Crystal record: CuAg6Bi2 (P-62m)

This crystal was derived from CuIn6Sb2 (P-62m) by replacing In by Ag, then replacing Sb by Bi.

Structure relaxed by r2SCAN in the program VASP. Relaxed separately: PBEsol (VASP) and SG4 (VASP).

Computing times, on virtual CPUs of a shared Intel Xeon server
Method | k-points | One run
r2SCAN (VASP) | 5×5×8 | not given
r2SCAN (GPAW) | 5×5×8 | 9.1 min on 8 CPUs
PBEsol (VASP) | 5×5×8 | not given
SG4 (VASP) | 5×5×8 | not given
One run is the wall time to compute the 9-atom cell from scratch, at fixed geometry with those k-points, plus any analysis of its bands, orbitals and charges, which differs between methods.

The cell's proportions changed by 37% as it relaxed. A machine-learned potential finds that this structure, once disturbed, distorts and gains at least 41 meV per atom. SG4 is a GGA for solids, built on the semiclassical atom's expansion to fourth order. The density of states is a broadened average over interpolated bands, and can be 20% or more from the value at the Fermi level itself. A review of the runs doubts the density of states from PBEsol (VASP), SG4 (VASP) and r2SCAN (VASP), as the k-mesh, or the interpolation on it, may be too coarse.

The crystal is hexagonal (P-62m). Its primitive cell in extended XYZ format, in Å:
9
Lattice="8.0559 0 0 -4.0279 6.9766 0 0 0 3.2564" pbc="T T T"
Cu 0 0 0
Ag -2.683 4.647 0
Ag 5.366 0 0
Ag 1.345 2.329 0
Ag -1.045 1.809 1.628
Ag 2.089 0 1.628
Ag 2.983 5.167 1.628
Bi 4.028 2.326 1.628
Bi 0 4.651 1.628

In r2SCAN it is unstable against its elements.

Property | r2SCAN | PBEsol | SG4
Formation energy (eV/atom) | 0.168 | 0.150 | 0.135
Volume per atom (Å³) | 20.34 | 19.46 | 19.41
Density of states at E_F (states/eV per atom) | 0.26 | 0.29 | 0.29

It has no band gap in r2SCAN, and the states at the Fermi level are mainly Bi p and Ag d. The machine-learned potential SevenNet-0 has no result, as it relaxes the parent to another structure.